Relaxed structures: InTeS

Hydrostatic pressure was applied to InTeS. The atoms and the lattice relaxed at each pressure.

InTeS (Cmcm), relaxed in PBEsol (our DFT code):
{"group": "Cmcm", "cell": {"a": 3.931, "b": 13.863, "c": 5.647}, "sites": [["In", "4c", 0, 0.1803, 0.75], ["S", "4c", 0, 0.1981, 0.25], ["Te", "4c", 0, 0.4803, 0.25]]}

InTeS (Cmcm), relaxed in TM (VASP):
{"group": "Cmcm", "cell": {"a": 3.927, "b": 13.943, "c": 5.644}, "sites": [["In", "4c", 0, 0.1797, 0.75], ["S", "4c", 0, 0.1987, 0.25], ["Te", "4c", 0, 0.4794, 0.25]]}

InTeS (Cmcm), relaxed in HSE06 (our DFT code):
{"group": "Cmcm", "cell": {"a": 4.015, "b": 14.143, "c": 5.592}, "sites": [["In", "4c", 0, 0.1785, 0.75], ["S", "4c", 0, 0.2041, 0.25], ["Te", "4c", 0, 0.4769, 0.25]]}

InTeS (Cmcm), relaxed in HISS (our DFT code):
{"group": "Cmcm", "cell": {"a": 3.992, "b": 14.036, "c": 5.57}, "sites": [["In", "4c", 0, 0.1782, 0.75], ["S", "4c", 0, 0.2045, 0.25], ["Te", "4c", 0, 0.4769, 0.25]]}

InTeS (Cmcm), at 1.5 GPa, relaxed in PBEsol (our DFT code):
{"group": "Cmcm", "cell": {"a": 3.893, "b": 13.598, "c": 5.633}, "sites": [["In", "4c", 0, 0.1798, 0.75], ["S", "4c", 0, 0.196, 0.25], ["Te", "4c", 0, 0.4831, 0.25]]}

InTeS (Cmcm), at 1.5 GPa, relaxed in r2SCAN (our DFT code):
{"group": "Cmcm", "cell": {"a": 3.942, "b": 13.977, "c": 5.641}, "sites": [["In", "4c", 0, 0.1796, 0.75], ["S", "4c", 0, 0.2002, 0.25], ["Te", "4c", 0, 0.4784, 0.25]]}

InTeS (Cmcm), at 1.5 GPa, relaxed in TM (VASP):
{"group": "Cmcm", "cell": {"a": 3.897, "b": 13.751, "c": 5.611}, "sites": [["In", "4c", 0, 0.18, 0.75], ["S", "4c", 0, 0.1966, 0.25], ["Te", "4c", 0, 0.4803, 0.25]]}

InTeS (Cmcm), at 1.5 GPa, relaxed in HSE06 (our DFT code):
{"group": "Cmcm", "cell": {"a": 3.982, "b": 13.905, "c": 5.562}, "sites": [["In", "4c", 0, 0.1785, 0.75], ["S", "4c", 0, 0.2016, 0.25], ["Te", "4c", 0, 0.4782, 0.25]]}

InTeS (Cmcm), at 1.5 GPa, relaxed in HISS (our DFT code):
{"group": "Cmcm", "cell": {"a": 3.964, "b": 13.83, "c": 5.541}, "sites": [["In", "4c", 0, 0.1781, 0.75], ["S", "4c", 0, 0.2025, 0.25], ["Te", "4c", 0, 0.478, 0.25]]}

InTeS (Cmcm), at 3 GPa, relaxed in PBEsol (our DFT code) (doubtful: the k-mesh, or the interpolation on it, may be too coarse):
{"group": "Cmcm", "cell": {"a": 3.833, "b": 13.384, "c": 5.646}, "sites": [["In", "4c", 0, 0.1776, 0.75], ["S", "4c", 0, 0.1958, 0.25], ["Te", "4c", 0, 0.4897, 0.25]]}

InTeS (Cmcm), at 3 GPa, relaxed in r2SCAN (our DFT code):
{"group": "Cmcm", "cell": {"a": 3.914, "b": 13.784, "c": 5.612}, "sites": [["In", "4c", 0, 0.1794, 0.75], ["S", "4c", 0, 0.1986, 0.25], ["Te", "4c", 0, 0.4798, 0.25]]}

InTeS (Cmcm), at 3 GPa, relaxed in TM (VASP):
{"group": "Cmcm", "cell": {"a": 3.866, "b": 13.568, "c": 5.588}, "sites": [["In", "4c", 0, 0.1792, 0.75], ["S", "4c", 0, 0.1954, 0.25], ["Te", "4c", 0, 0.4822, 0.25]]}

InTeS (Cmcm), at 3 GPa, relaxed in HSE06 (our DFT code):
{"group": "Cmcm", "cell": {"a": 3.95, "b": 13.712, "c": 5.535}, "sites": [["In", "4c", 0, 0.1788, 0.75], ["S", "4c", 0, 0.1994, 0.25], ["Te", "4c", 0, 0.4795, 0.25]]}

InTeS (Cmcm), at 3 GPa, relaxed in HISS (our DFT code):
{"group": "Cmcm", "cell": {"a": 3.939, "b": 13.654, "c": 5.515}, "sites": [["In", "4c", 0, 0.1782, 0.75], ["S", "4c", 0, 0.2007, 0.25], ["Te", "4c", 0, 0.479, 0.25]]}

InTeS (Cmcm), at 4.5 GPa, relaxed in r2SCAN (our DFT code):
{"group": "Cmcm", "cell": {"a": 3.889, "b": 13.619, "c": 5.585}, "sites": [["In", "4c", 0, 0.1793, 0.75], ["S", "4c", 0, 0.1971, 0.25], ["Te", "4c", 0, 0.4809, 0.25]]}

InTeS (Cmcm), at 4.5 GPa, relaxed in TM (VASP):
{"group": "Cmcm", "cell": {"a": 3.834, "b": 13.436, "c": 5.567}, "sites": [["In", "4c", 0, 0.178, 0.75], ["S", "4c", 0, 0.1949, 0.25], ["Te", "4c", 0, 0.4843, 0.25]]}

InTeS (Cmcm), at 4.5 GPa, relaxed in HSE06 (our DFT code):
{"group": "Cmcm", "cell": {"a": 3.918, "b": 13.56, "c": 5.51}, "sites": [["In", "4c", 0, 0.179, 0.75], ["S", "4c", 0, 0.1975, 0.25], ["Te", "4c", 0, 0.4806, 0.25]]}

InTeS (Cmcm), at 4.5 GPa, relaxed in HISS (our DFT code):
{"group": "Cmcm", "cell": {"a": 3.918, "b": 13.501, "c": 5.49}, "sites": [["In", "4c", 0, 0.1782, 0.75], ["S", "4c", 0, 0.1992, 0.25], ["Te", "4c", 0, 0.4798, 0.25]]}
